Relaxed structures: IrCo2Ni

The amount of Mn in IrCo2Ni was varied, by putting it in place of one Co atom in cells of 32, 16 and 8 atoms. In each cell the atoms and the lattice relaxed.

IrCo2Ni (P4/mmm), spin-polarized, relaxed in HSE06:
{"group": "P4/mmm", "cell": {"a": 3.733, "c": 3.597}, "sites": [["Co", "2e", 0, 0.5, 0.5], ["Ir", "1c", 0.5, 0.5, 0], ["Ni", "1a", 0, 0, 0]]}

Mn substituting for Co in IrCo2Ni (P4/mmm), 6.25% Mn, spin-polarized, relaxed in r2SCAN:
{"group": "Immm", "cell": {"a": 7.173, "b": 7.238, "c": 14.684}, "sites": [["Co", "2a", 0, 0, 0], ["Co", "2c", 0, 0, 0.5], ["Co", "2d", 0, 0.5, 0], ["Co", "4i", 0, 0, 0.2498], ["Co", "4j", 0, 0.5, 0.2515], ["Co", "8k", 0.25, 0.25, 0.25], ["Co", "8n", 0.2461, 0.2562, 0], ["Ir", "8l", 0, 0.2453, 0.3738], ["Ir", "8l", 0, 0.2493, 0.1258], ["Mn", "2b", 0, 0.5, 0.5], ["Ni", "8m", 0.2474, 0.5, 0.1263], ["Ni", "8m", 0.25, 0.5, 0.3739]]}

Mn substituting for Co in IrCo2Ni (P4/mmm), 6.25% Mn, spin-polarized, relaxed in PBEsol:
{"group": "Immm", "cell": {"a": 7.149, "b": 7.149, "c": 14.288}, "sites": [["Co", "2b", 0, 0.5, 0.5], ["Co", "2c", 0, 0, 0.5], ["Co", "2d", 0, 0.5, 0], ["Co", "4i", 0, 0, 0.2497], ["Co", "4j", 0, 0.5, 0.2508], ["Co", "8k", 0.25, 0.25, 0.25], ["Co", "8n", 0.2494, 0.2489, 0.5], ["Ir", "8l", 0, 0.2497, 0.3748], ["Ir", "8l", 0, 0.2501, 0.1247], ["Mn", "2a", 0, 0, 0], ["Ni", "8m", 0.249, 0.5, 0.3748], ["Ni", "8m", 0.2496, 0.5, 0.1253]]}

Mn substituting for Co in IrCo2Ni (P4/mmm), 12.5% Mn, spin-polarized, relaxed in r2SCAN:
{"group": "Immm", "cell": {"a": 7.116, "b": 7.338, "c": 7.35}, "sites": [["Co", "2a", 0, 0, 0], ["Co", "2c", 0, 0, 0.5], ["Co", "2d", 0, 0.5, 0], ["Co", "8n", 0.2481, 0.2571, 0], ["Ir", "8l", 0, 0.2447, 0.247], ["Mn", "2b", 0, 0.5, 0.5], ["Ni", "8m", 0.248, 0.5, 0.2493]]}

Mn substituting for Co in IrCo2Ni (P4/mmm), 12.5% Mn, spin-polarized, relaxed in PBEsol (doubtful):
{"group": "Immm", "cell": {"a": 7.139, "b": 7.162, "c": 7.167}, "sites": [["Co", "2a", 0, 0, 0], ["Co", "2c", 0, 0, 0.5], ["Co", "2d", 0, 0.5, 0], ["Co", "8l", 0, 0.247, 0.2489], ["Ir", "8m", 0.2481, 0.5, 0.2517], ["Mn", "2b", 0, 0.5, 0.5], ["Ni", "8n", 0.2494, 0.2521, 0]]}

Mn substituting for Co in IrCo2Ni (P4/mmm), 25% Mn, spin-polarized, relaxed in r2SCAN:
8
Lattice="0 -3.5605 -3.6802 -3.6859 0 -3.6802 3.6859 0 -3.6802" pbc="T T T"
Co 0 -1.78 -5.52
Ir -1.843 -1.78 -3.68
Ir 1.843 -1.78 -3.68
Ni 0 0 -3.68
Mn 0 -1.78 -1.84
Co -1.843 0 -1.84
Co 1.843 0 -1.84
Ni 0 0 0

Mn substituting for Co in IrCo2Ni (P4/mmm), 25% Mn, spin-polarized, relaxed in PBEsol:
8
Lattice="0 -3.5731 -3.5872 -3.5832 0 -3.5872 3.5832 0 -3.5872" pbc="T T T"
Co 0 -1.787 -5.381
Ir -1.792 -1.787 -3.587
Ir 1.792 -1.787 -3.587
Ni 0 0 -3.587
Mn 0 -1.787 -1.794
Co -1.792 0 -1.794
Co 1.792 0 -1.794
Ni 0 0 0

Mn substituting for Co in IrCo2Ni (P4/mmm), 25% Mn, spin-polarized, relaxed in HSE06:
8
Lattice="0 -3.6846 -3.6424 -3.8504 0 -3.6424 3.8504 0 -3.6424" pbc="T T T"
Co 0 -1.842 -5.464
Ir -1.925 -1.842 -3.642
Ir 1.925 -1.842 -3.642
Ni 0 0 -3.642
Mn 0 -1.842 -1.821
Co -1.925 0 -1.821
Co 1.925 0 -1.821
Ni 0 0 0
